TaWMo2 (P4mm)

The starting structure is that of W (Im-3m), with 1/2 of the W replaced by Mo and 1/4 of the W replaced by Ta in one ordered arrangement.

How was it computed?
PBE: plane-wave DFT (VASP), gave the structure
SevenNet-l3i5: machine-learned potential, relaxed for itself

Computing times, on virtual CPUs of a shared server
Method | k-points | One run
PBE (VASP) | 12×12×6 | 56 s on 1 CPU
r2SCAN+rVV10 (VASP) | 12×12×6 | 2.9 min on 2 CPUs
SevenNet-l3i5 | n/a | under 1 s on 1 CPU
One run is the wall time to compute the 4-atom cell from scratch, at fixed geometry with those k-points, plus any analysis of its bands, orbitals and charges, which differs between methods.

The plasma energy is the unscreened one, from the bands' slopes on the Fermi surface, which was sampled on a fine grid of its own, and not on the k-mesh. It is not the plasmon's energy, which is shifted by transitions between bands. Among metals that have been measured, Drude fits to optical data mostly come within 10% of such values for simple and noble metals. They are up to about 40% lower for transition metals and their compounds, and lower still for strongly correlated ones. The mean over directions is a root mean square. Spin-orbit coupling can matter with Ta and W: in tests on metals with 5d elements, it lowered the plasma energy by 5% typically and 17% at most. The product ρλ of resistivity and mean free path follows from the Fermi surface alone, which was sampled on a fine grid of its own, and not on the k-mesh. It assumes one mean free path λ for all electrons, and gives neither ρ nor λ by itself. The smaller it is, the less resistivity a thin film's or wire's surfaces add. As a guide to real films it is rough: among metals that have been measured, fits to resistivity against thickness match it for some, and are larger for most, at times tenfold. The mean over directions is a harmonic one. Spin-orbit coupling can matter with Ta and W: in tests on W and Pt, it raised ρλ by 10 to 25%.

What does the calculation predict?
Property | PBE | SevenNet-l3i5
Formation energy (eV/atom) | −0.105 | −0.143
Volume per atom (Å³) | 16.43 | 16.40
Drude plasma energy (mean over directions), in eV | 7.01 | n/a
Resistivity times mean free path, ρλ (mean over directions), in 10⁻¹⁶ Ω m² | 8.73 | n/a

It has no band gap in PBE, and the states at the Fermi level are mainly Mo d and W d.

What is known of its stability?
At 0 K, PBE finds no imaginary vibration at the zone centre.

Where are the atoms?
The crystal is tetragonal (P4mm). Its primitive cell in POSCAR format:
TaWMo2
1.0
3.1985 0 0
0 3.1985 0
0 0 6.4224
Mo Ta W
2 1 1
Direct
0 0 0.0007
0.5 0.5 0.2446
0 0 0.4986
0.5 0.5 0.7561